Relaxed structures: CdGePAs

In CdGePAs, one P atom in 8 was replaced by Si, S or Se. All runs used one cell of 32 atoms, in which the atoms and the lattice relaxed.

CdGePAs (Cc), relaxed in r2SCAN:
{"group": "Cc", "cell": {"a": 8.303, "b": 8.31, "c": 6.867, "beta": 126.51}, "sites": [["As", "4a", 0.3518, 0.3623, 0.7511], ["Cd", "4a", 0.5, 0.3655, 0.5004], ["Ge", "4a", 0.4871, 0.1206, 0.9996], ["P", "4a", 0.3818, 0.1068, 0.2489]]}

CdGePAs (Cc), relaxed in r2SCAN+D3(BJ)-ATM:
{"group": "Cc", "cell": {"a": 8.271, "b": 8.279, "c": 6.838, "beta": 126.54}, "sites": [["As", "4a", 0.1481, 0.1376, 0.7489], ["Cd", "4a", 0.0001, 0.1345, 0.9996], ["Ge", "4a", 0.0129, 0.3794, 0.5004], ["P", "4a", 0.1183, 0.3931, 0.2511]]}

Si substituting for P in CdGePAs (Cc), 1 in 8, relaxed in r2SCAN:
32
Lattice="-0.0188 8.2882 -0.0322 -8.2663 -4.147 5.5833 8.3601 4.1036 5.5113" pbc="T T T"
P -0.05 3.257 1.375
As 0.194 7.143 1.358
Ge -1.951 3.16 2.748
Cd -2.069 7.183 2.703
Cd 2.097 3.012 2.776
Ge 2.206 7.271 2.757
As -1.847 1.149 4.137
P -2.112 5.06 4.115
P 2.006 9.155 4.149
As -6.003 -2.966 4.154
P 6.213 4.957 4.176
As 2.267 5.266 4.156
Ge -4.014 5.1 5.483
Ge 4.289 5.11 5.509
Cd 0.012 5.23 5.534
Cd 4.182 9.363 5.494
Cd -8.231 -3.045 5.583
Ge -8.167 0.998 5.564
Ge 0.14 0.987 5.557
Cd -4.068 1.074 5.556
As -3.927 -1.18 6.941
As 0.237 2.993 6.939
P 4.144 3.233 6.909
As 4.392 7.112 6.893
P -0.044 7.383 6.917
Si -4.118 3.239 6.974
Cd -1.988 2.922 8.334
Ge 2.26 3.139 8.294
Ge -1.94 7.242 8.293
Cd 2.123 7.155 8.275
P 2.101 5.024 9.703
As -1.828 5.223 9.678

Si substituting for P in CdGePAs (Cc), 1 in 8, relaxed in PBEsol:
32
Lattice="-0.0207 8.2398 -0.0314 -8.196 -4.1203 5.5847 8.2883 4.0782 5.5125" pbc="T T T"
P -0.036 3.228 1.378
As 0.185 7.119 1.355
Cd -2.05 7.133 2.702
Cd 2.083 2.985 2.772
Ge -1.935 3.143 2.754
Ge 2.195 7.227 2.763
As -1.846 1.122 4.131
P -2.085 5.046 4.12
P 2.001 9.114 4.149
As -5.964 -2.965 4.159
P 6.172 4.93 4.181
As 2.23 5.217 4.153
Cd -4.039 1.08 5.55
Ge -3.979 5.074 5.501
Ge 4.248 5.081 5.516
Cd 0.007 5.212 5.536
Cd 4.143 9.32 5.494
Cd -8.164 -3.015 5.588
Ge -8.101 0.996 5.567
Ge 0.138 0.986 5.56
As -3.908 -1.146 6.929
As 0.216 2.998 6.936
P 4.122 3.202 6.914
As 4.338 7.092 6.892
P -0.031 7.332 6.921
Si -4.071 3.197 6.968
Cd -1.969 2.888 8.345
Ge 2.238 3.12 8.301
Cd 2.102 7.109 8.281
Ge -1.93 7.196 8.296
P 2.094 5.009 9.704
As -1.832 5.17 9.672

Si substituting for P in CdGePAs (Cc), 1 in 8, relaxed in r2SCAN+D3(BJ)-ATM:
32
Lattice="-0.0201 8.2637 -0.0324 -8.2334 -4.1336 5.5581 8.3229 4.0898 5.4803" pbc="T T T"
As 0.192 7.123 1.348
P -0.05 3.248 1.368
Ge -1.944 3.151 2.737
Cd -2.061 7.16 2.689
Ge 2.195 7.248 2.745
Cd 2.09 3 2.759
As -5.979 -2.958 4.136
As -1.84 1.143 4.113
P -2.106 5.046 4.096
As 2.253 5.247 4.133
P 1.995 9.127 4.127
P 6.184 4.938 4.154
Ge -8.136 0.995 5.538
Ge 0.137 0.985 5.53
Cd -4.05 1.076 5.528
Ge -3.999 5.089 5.464
Ge 4.266 5.094 5.482
Cd 0.01 5.216 5.507
Cd 4.162 9.336 5.465
Cd -8.197 -3.033 5.557
As -3.913 -1.169 6.901
As 0.231 2.986 6.904
Si -4.108 3.225 6.935
P 4.124 3.222 6.874
As 4.37 7.092 6.856
P -0.047 7.362 6.882
Cd 2.112 7.133 8.233
Cd -1.985 2.907 8.294
Ge 2.247 3.129 8.254
Ge -1.938 7.219 8.251
As -1.827 5.204 9.625
P 2.09 5.01 9.654

S substituting for P in CdGePAs (Cc), 1 in 8, relaxed in r2SCAN:
32
Lattice="0.0281 8.3211 -0.0662 -8.2665 -4.2328 5.6435 8.3429 4.1442 5.5126" pbc="T T T"
P -0.023 3.252 1.347
As 0.24 7.171 1.312
Cd 2.112 2.928 2.739
Ge -1.912 3.165 2.739
Cd -2.051 -1.061 2.752
Ge 2.153 7.156 2.826
P -1.997 5.1 4.048
P 2.052 9.122 4.116
As -5.955 -3.011 4.193
As -1.859 1.174 4.175
P 6.211 5.018 4.164
As 2.286 5.158 4.195
Ge 4.309 5.114 5.546
Ge -3.879 5.172 5.457
Cd 4.211 9.392 5.486
Cd -8.189 -3.129 5.606
Ge -8.157 0.918 5.595
Cd -4.087 1.036 5.588
Ge 0.133 0.957 5.576
Cd 0.039 5.226 5.568
As 0.203 2.973 6.945
P 4.12 3.23 6.93
As 4.406 7.142 6.893
P 0.009 7.391 6.923
As -3.902 -1.188 6.991
S -4.255 3.213 7.057
Ge 2.227 3.137 8.329
Cd 2.161 7.173 8.308
Ge -1.88 7.252 8.314
Cd -1.994 2.91 8.411
P 2.091 5.029 9.728
As -1.818 5.228 9.7

S substituting for P in CdGePAs (Cc), 1 in 8, relaxed in PBEsol:
32
Lattice="0.0161 8.2681 -0.0373 -8.2053 -4.1748 5.6106 8.2932 4.1252 5.5266" pbc="T T T"
As 0.203 7.148 1.329
P -0.023 3.223 1.368
Cd -2.022 7.193 2.725
Cd 2.081 2.925 2.754
Ge -1.915 3.142 2.754
Ge 2.135 7.146 2.825
P -1.993 5.064 4.095
P 2.056 9.095 4.142
As -5.946 -3.009 4.177
As -1.848 1.142 4.169
P 6.18 5.012 4.165
As 2.269 5.135 4.187
Ge -3.885 5.177 5.479
Cd 4.177 9.357 5.518
Cd -8.162 -3.058 5.581
Ge -8.106 0.943 5.584
Ge 0.148 0.973 5.573
Cd -4.051 1.059 5.571
Ge 4.286 5.099 5.557
Cd 0.051 5.234 5.566
As 0.219 3 6.937
P 4.12 3.21 6.94
As 4.36 7.128 6.911
P 0.024 7.352 6.939
As -3.888 -1.137 6.99
S -4.18 3.241 6.994
Ge 2.23 3.138 8.34
Cd 2.143 7.132 8.32
Ge -1.863 7.235 8.329
Cd -1.964 2.933 8.378
P 2.1 5.029 9.742
As -1.82 5.208 9.702

S substituting for P in CdGePAs (Cc), 1 in 8, relaxed in r2SCAN+D3(BJ)-ATM:
32
Lattice="0.0294 8.2872 -0.0652 -8.2354 -4.2165 5.6196 8.3084 4.1292 5.4856" pbc="T T T"
P -0.022 3.238 1.342
As 0.239 7.144 1.305
Cd -2.041 -1.053 2.739
Cd 2.105 2.908 2.725
Ge -1.904 3.152 2.727
Ge 2.143 7.122 2.813
P -1.985 5.082 4.028
P 6.186 5 4.144
P 2.044 9.08 4.099
As -5.93 -3.003 4.175
As -1.855 1.169 4.159
As 2.276 5.129 4.175
Ge -3.858 5.155 5.431
Ge 4.291 5.094 5.52
Cd 0.041 5.205 5.547
Cd 4.194 9.356 5.461
Cd -8.155 -3.116 5.579
Ge -8.129 0.914 5.572
Cd -4.072 1.041 5.567
Ge 0.132 0.953 5.552
As 0.2 2.961 6.918
P 4.102 3.217 6.899
As 4.387 7.115 6.861
P 0.009 7.361 6.894
As -3.89 -1.18 6.959
S -4.24 3.212 7.022
Ge 2.217 3.126 8.294
Cd 2.153 7.142 8.27
Ge -1.874 7.222 8.278
Cd -1.994 2.898 8.37
P 2.08 5.01 9.687
As -1.816 5.205 9.655

Se substituting for P in CdGePAs (Cc), 1 in 8, relaxed in r2SCAN:
32
Lattice="0.0242 8.3403 -0.0523 -8.3004 -4.2292 5.6581 8.3676 4.1593 5.5267" pbc="T T T"
As 0.226 7.192 1.327
P -0.032 3.265 1.361
Cd -2.037 7.269 2.683
Cd 2.103 2.937 2.76
Ge -1.929 3.175 2.752
Ge 2.104 7.185 2.884
P -2.009 5.118 4.068
As -5.994 -3.007 4.191
As -1.852 1.165 4.162
P 6.229 5.019 4.196
As 2.277 5.167 4.225
P 2.036 9.153 4.167
Ge -3.904 5.256 5.443
Cd -4.092 0.984 5.534
Cd 4.213 9.422 5.517
Cd -8.221 -3.115 5.633
Ge -8.186 0.939 5.625
Ge 0.117 0.977 5.604
Ge 4.312 5.134 5.568
Cd 0.027 5.262 5.6
P 4.122 3.245 6.95
As 4.411 7.166 6.92
As -3.929 -1.175 7.028
As 0.204 3.001 6.967
Se -4.221 3.247 7.027
P -0.007 7.423 6.962
Ge 2.222 3.16 8.34
Cd 2.161 7.2 8.335
Ge -1.895 7.281 8.359
Cd -1.928 2.931 8.496
P 2.078 5.046 9.746
As -1.835 5.261 9.759

Se substituting for P in CdGePAs (Cc), 1 in 8, relaxed in PBEsol:
32
Lattice="0.0126 8.2903 -0.0312 -8.2295 -4.1784 5.6153 8.3257 4.137 5.5491" pbc="T T T"
As 0.19 7.17 1.339
P -0.028 3.238 1.378
Cd -2.035 7.211 2.721
Cd 2.072 2.941 2.773
Ge -1.929 3.156 2.762
Ge 2.085 7.186 2.879
P -2.001 5.089 4.106
As -5.984 -3.007 4.167
As -1.835 1.139 4.158
P 6.209 5.004 4.2
As 2.275 5.155 4.205
P 2.052 9.138 4.184
Cd -4.06 0.985 5.51
Ge -3.909 5.248 5.451
Cd 4.19 9.386 5.545
Cd -8.189 -3.054 5.602
Ge -8.125 0.957 5.599
Ge 0.141 0.986 5.598
Ge 4.301 5.12 5.579
Cd 0.046 5.264 5.582
As 0.231 3.022 6.945
As 4.376 7.152 6.936
As -3.906 -1.143 7.019
Se -4.138 3.241 6.99
P 4.142 3.224 6.958
P 0.027 7.379 6.965
Ge 2.24 3.151 8.342
Cd 2.155 7.156 8.344
Ge -1.863 7.251 8.357
Cd -1.876 2.942 8.47
P 2.1 5.039 9.748
As -1.815 5.232 9.751

Se substituting for P in CdGePAs (Cc), 1 in 8, relaxed in r2SCAN+D3(BJ)-ATM:
32
Lattice="0.0335 8.3024 -0.0686 -8.2692 -4.2304 5.6532 8.3233 4.1388 5.487" pbc="T T T"
P -0.024 3.25 1.345
As 0.236 7.161 1.305
Cd -2.051 -1.057 2.717
Cd 2.101 2.894 2.736
Ge -1.911 3.159 2.733
Ge 2.098 7.12 2.866
P -1.979 5.106 4.023
As -1.853 1.162 4.148
P 2.025 9.09 4.131
As -5.957 -3.002 4.183
P 6.199 4.992 4.169
As 2.259 5.111 4.205
Ge -3.858 5.218 5.403
Cd -4.079 0.984 5.526
Ge 4.289 5.1 5.533
Cd 4.195 9.37 5.468
Cd -8.172 -3.124 5.621
Ge -8.154 0.916 5.609
Ge 0.108 0.959 5.58
Cd 0.024 5.217 5.581
As 0.184 2.968 6.943
P 4.092 3.222 6.91
As 4.387 7.127 6.872
P -0.008 7.379 6.923
As -3.92 -1.179 6.995
Se -4.22 3.238 7.007
Ge 2.203 3.133 8.3
Ge -1.891 7.228 8.312
Cd 2.15 7.153 8.287
Cd -1.946 2.888 8.46
P 2.059 5.013 9.697
As -1.835 5.215 9.706
